Relaxed structures: GaAlO3

In GaAlO3, every Al atom was replaced by Sc, In, Gd or Lu. Each began in the structure of GaAlO3, and the atoms and the lattice relaxed within its symmetry.

GaAlO3 (Cmcm), unstable to distortion according to a learned potential, relaxed in PBEsol (VASP):
{"group": "Cmcm", "cell": {"a": 2.717, "b": 9.155, "c": 7.071}, "sites": [["Al", "4c", 0, 0.2469, 0.75], ["Ga", "4a", 0, 0, 0], ["O", "4c", 0, 0.1107, 0.25], ["O", "8f", 0, 0.3585, 0.0788]]}

GaInO3 (Cmcm), unstable to distortion according to a learned potential, relaxed in PBEsol (VASP):
{"group": "Cmcm", "cell": {"a": 2.985, "b": 9.748, "c": 7.083}, "sites": [["Ga", "4a", 0, 0, 0], ["In", "4c", 0, 0.256, 0.75], ["O", "4c", 0, 0.0835, 0.25], ["O", "8f", 0, 0.3638, 0.0598]]}

GaScO3 (Cmcm), held on the lattice of GaAlO3, relaxed in PBEsol (VASP):
{"group": "Cmcm", "cell": {"a": 2.717, "b": 9.155, "c": 7.071}, "sites": [["Ga", "4a", 0, 0, 0], ["O", "4c", 0, 0.0852, 0.25], ["O", "8f", 0, 0.3578, 0.0645], ["Sc", "4c", 0, 0.2498, 0.75]]}
